Relaxed structures: Mg3Ru2Ga3

One point defect at a time was put into Mg3Ru2Ga3: Ga-on-Mg antisite; Ru vacancy. The perfect cell has 24 atoms. Its lattice was held, and the atoms relaxed.

Mg3Ru2Ga3 (P-62m), relaxed in r2SCAN:
{"group": "P-62m", "cell": {"a": 7.077, "c": 3.011}, "sites": [["Ga", "3g", 0, 0.5832, 0.5], ["Mg", "3f", 0, 0.2429, 0], ["Ru", "2c", "1/3", "2/3", 0]]}

Mg3Ru2Ga3 (P-62m), relaxed in PBEsol:
{"group": "P-62m", "cell": {"a": 7.06, "c": 3.001}, "sites": [["Ga", "3g", 0, 0.418, 0.5], ["Mg", "3f", 0, 0.7581, 0], ["Ru", "2c", "1/3", "2/3", 0]]}

A neutral Ga-on-Mg antisite in Mg3Ru2Ga3 (P-62m), 24-atom cell, relaxed in r2SCAN:
{"group": "Amm2", "cell": {"a": 9.034, "b": 12.257, "c": 7.077}, "sites": [["Ga", "2a", 0, 0, 0.2478], ["Ga", "2b", 0.5, 0, 0.5711], ["Ga", "4c", 0.1713, 0, 0.5913], ["Ga", "4e", 0.5, 0.2068, 0.2046], ["Ga", "8f", 0.1644, 0.2119, 0.2106], ["Mg", "4c", 0.3212, 0, 0.2408], ["Mg", "4d", 0, 0.1192, 0.893], ["Mg", "8f", 0.3361, 0.1201, 0.8736], ["Ru", "4d", 0, 0.1623, 0.5016], ["Ru", "8f", 0.334, 0.1692, 0.4953]]}

A neutral Ga-on-Mg antisite in Mg3Ru2Ga3 (P-62m), 24-atom cell, relaxed in PBEsol:
{"group": "Amm2", "cell": {"a": 9.004, "b": 12.228, "c": 7.06}, "sites": [["Ga", "2a", 0, 0, 0.2476], ["Ga", "2b", 0.5, 0, 0.571], ["Ga", "4c", 0.1708, 0, 0.5895], ["Ga", "4e", 0.5, 0.2076, 0.2057], ["Ga", "8f", 0.1647, 0.2121, 0.2106], ["Mg", "4c", 0.3225, 0, 0.2401], ["Mg", "4d", 0, 0.1189, 0.8921], ["Mg", "8f", 0.3357, 0.1198, 0.8748], ["Ru", "4d", 0, 0.1626, 0.5005], ["Ru", "8f", 0.3339, 0.1688, 0.496]]}

A neutral Ru vacancy in Mg3Ru2Ga3 (P-62m), 24-atom cell, relaxed in r2SCAN:
{"group": "P-6", "cell": {"a": 7.077, "c": 9.034}, "sites": [["Ga", "3k", 0.4141, 0, 0.5], ["Ga", "6l", 0.0065, 0.4135, 0.1704], ["Mg", "3j", 0.2568, 0.2431, 0], ["Mg", "6l", 0.2471, 0.2422, 0.3322], ["Ru", "1c", "1/3", "2/3", 0], ["Ru", "2h", "1/3", "2/3", 0.3359], ["Ru", "2i", "2/3", "1/3", 0.3309]]}

A neutral Ru vacancy in Mg3Ru2Ga3 (P-62m), 24-atom cell, relaxed in PBEsol:
{"group": "P-6", "cell": {"a": 7.06, "c": 9.004}, "sites": [["Ga", "3k", 0.0003, 0.4159, 0.5], ["Ga", "6l", 0.0046, 0.4142, 0.1695], ["Mg", "3j", 0.2545, 0.2424, 0], ["Mg", "6l", 0.2457, 0.2414, 0.3322], ["Ru", "1c", "1/3", "2/3", 0], ["Ru", "2h", "1/3", "2/3", 0.3353], ["Ru", "2i", "2/3", "1/3", 0.3323]]}
